Relaxed structures: Ni3Sn2Bi2

Films of Ni3Sn2Bi2 with (001) faces were cut to different thicknesses. Each has the bulk's composition, and bare surfaces. Indices refer to the conventional cell of the ordered crystal (C2/m). The in-plane lattice was held at the bulk's, and all atoms relaxed.

Ni3Sn2Bi2 (C2/m), relaxed in PBEsol (VASP):
{"group": "C2/m", "cell": {"a": 12.484, "b": 4.086, "c": 5.354, "beta": 103.21}, "sites": [["Bi", "4i", 0.0758, 0.5, 0.3089], ["Ni", "2a", 0, 0, 0], ["Ni", "4i", 0.2253, 0, 0.3384], ["Sn", "4i", 0.173, 0, 0.8226]]}

The (001) surface of Ni3Sn2Bi2 (C2/m), 5.2 Å film, relaxed in PBEsol (VASP):
7
Lattice="4.0862 0 0 -2.0431 6.2419 0 0 0 16.5191" pbc="T T F"
Bi 0 4.507 6.672
Ni 2.043 2.771 6.95
Sn 0 1.169 7.088
Ni 2.043 5.009 8.26
Sn 2.043 2.606 9.431
Ni 0 1.005 9.57
Bi 0 5.51 9.847

The (001) surface of Ni3Sn2Bi2 (C2/m), 10.4 Å film, relaxed in PBEsol (VASP):
14
Lattice="4.0862 0 0 -2.0431 6.2419 0 0 0 21.7272" pbc="T T F"
Bi 0 4.528 6.494
Ni 2.043 2.804 6.906
Sn 0 1.237 7.294
Ni 2.043 5.028 8.175
Sn 2.043 2.666 9.351
Bi 0 5.558 9.759
Ni 0 1.135 9.991
Ni 2.043 1.407 11.736
Bi 0 3.226 11.969
Sn 2.043 6.118 12.376
Ni 2.043 3.756 13.552
Sn 2.043 1.305 14.433
Ni 2.043 5.98 14.821
Bi 0 4.256 15.233

The (001) surface of Ni3Sn2Bi2 (C2/m), 15.6 Å film, relaxed in PBEsol (VASP):
21
Lattice="4.0862 0 0 -2.0431 6.2419 0 0 0 26.9352" pbc="T T F"
Bi 0 4.511 6.511
Ni 2.043 2.798 6.906
Sn 0 1.238 7.289
Ni 2.043 5.044 8.174
Sn 2.043 2.666 9.337
Bi 0 5.587 9.764
Ni 0 1.126 10.026
Ni 2.043 1.39 11.742
Bi 0 3.243 11.843
Sn 2.043 6.159 12.529
Ni 2.043 3.775 13.468
Sn 2.043 1.392 14.406
Bi 0 4.308 15.092
Ni 2.043 6.161 15.194
Ni 2.043 0.183 16.909
Bi 0 1.964 17.171
Sn 2.043 4.885 17.598
Ni 2.043 2.506 18.761
Sn 2.043 0.071 19.646
Ni 2.043 4.753 20.029
Bi 0 3.04 20.424
